Crystal record: Sr4Zn2N2AsP (Pm)

This crystal was modelled from Sr2ZnNAs (P21/m) by replacing 50% of the As by P in an ordered pattern.

VASP relaxed the cell in PBEsol, with PBE PAW potentials (N, P, Zn, As, Sr_sv), a 520 eV cutoff, Gaussian smearing of 0.02 eV. That geometry also served for the hybrid HSE06 (VASP). A copy was also relaxed with the machine-learned potential PET-OMAD-S.

Computing times, on virtual CPUs of a shared AMD EPYC server
Method | k-points | One run
PBEsol (VASP) | 4×7×3 | not given
r2SCAN (GPAW) | 4×7×3 | 13 min on 8 CPUs
HSE06 (VASP) | 2×4×2 | not given
DD-PBE0 (VASP) | 2×4×2 | not given
PET-OMAD-S | n/a | under 1 s on 1 CPU
One run is the wall time to compute the 10-atom cell from scratch, at fixed geometry with those k-points, plus any analysis of its bands, orbitals and charges, which differs between methods. One run of DD-PBE0 (VASP) leaves out the run for its permittivity.

The formation energy's elemental references include orthorhombic P.

{"space_group": "Pm (No. 6)", "abc_angstrom": [6.796, 3.959, 8.458], "angles": [90, 107.89, 90], "sites": [["N", "1b", 0.8289, 0.5, 0.8282], ["N", "1a", 0.1746, 0, 0.1735], ["Zn", "1b", 0.5353, 0.5, 0.7493], ["Zn", "1a", 0.4709, 0, 0.2526], ["P", "1b", 0.6739, 0.5, 0.3], ["As", "1a", 0.3176, 0, 0.6969], ["Sr", "1b", 0.1814, 0.5, 0.3769], ["Sr", "1a", 0.815, 0, 0.6195], ["Sr", "1b", 0.2049, 0.5, 0.9676], ["Sr", "1a", 0.7974, 0, 0.0357]]}

Property | Method and value
Band gap (eV) | PBEsol gives 0.70, HSE06 gives 1.55
Formation energy (eV/atom) | PBEsol gives −0.863, PET-OMAD-S gives −0.866
Volume per atom (Å³) | PBEsol gives 21.66, PET-OMAD-S gives 21.57
Bulk modulus (GPa) | PBEsol gives 58, PET-OMAD-S gives 55

In PBEsol the gap is indirect; the conduction edge is mainly Sr d and Zn p. mBEEF in the program VASP has no result, as its relaxation didn't settle in 14 steps.

At 0 K, PBEsol finds no imaginary vibration at the zone centre.